Crystal record: In2Ga2TeS3 (R3m)

In2Ga2TeS3 was derived from InGaSe2 (R3m; itself made from InSe by substitution) by replacing Se by S, then replacing 25% of the S by Te in an ordered pattern. Its cell repeats the parent's along one axis only, so it is a superlattice, whose gap and energy can be far from those of a well-mixed alloy.

We optimised the atoms and lattice with plane-wave PBE+D3(BJ), keeping the symmetry. For comparison we relaxed it with the machine-learned potential MACE-MPA-0+D3(BJ).

Computing times, on virtual CPUs of a shared Intel Xeon (Granite Rapids) server
Method | k-points | One run
PBE+D3(BJ) | 4×4×4 | 35 s on 1 CPU
r2SCAN+rVV10+SOC | 4×4×4 | 3.7 min on 2 CPUs
MACE-MPA-0+D3(BJ) | n/a | under 1 s on 1 CPU
One run is the wall time to compute the 8-atom cell from scratch, at fixed geometry with those k-points, plus any analysis of its bands, orbitals and charges, which differs between methods.

The formation energy's elemental references include the S8 molecule.

Property | PBE+D3(BJ) | MACE-MPA-0+D3(BJ)
Formation energy (eV/atom) | −0.465 | −0.521
Volume per atom (Å³) | 25.70 | 25.57

It has no band gap in PBE+D3(BJ).

At 0 K, MACE-MPA-0+D3(BJ) finds no imaginary vibration in a supercell of 32 atoms.

The crystal is trigonal (R3m). Its primitive cell in extended XYZ format, in Å:
8
Lattice="-3.8577 0 0 1.9288 -3.3408 0 1.9288 -1.1136 15.9546" pbc="T T T"
Ga 0 -2.227 5.022
Ga -1.929 -1.114 13.351
Te 1.929 -3.341 9.329
S -1.929 -1.114 1.227
S 1.929 -3.341 4.082
S 0 -2.227 12.389
In 0 -2.227 7.646
In 1.929 -3.341 0.032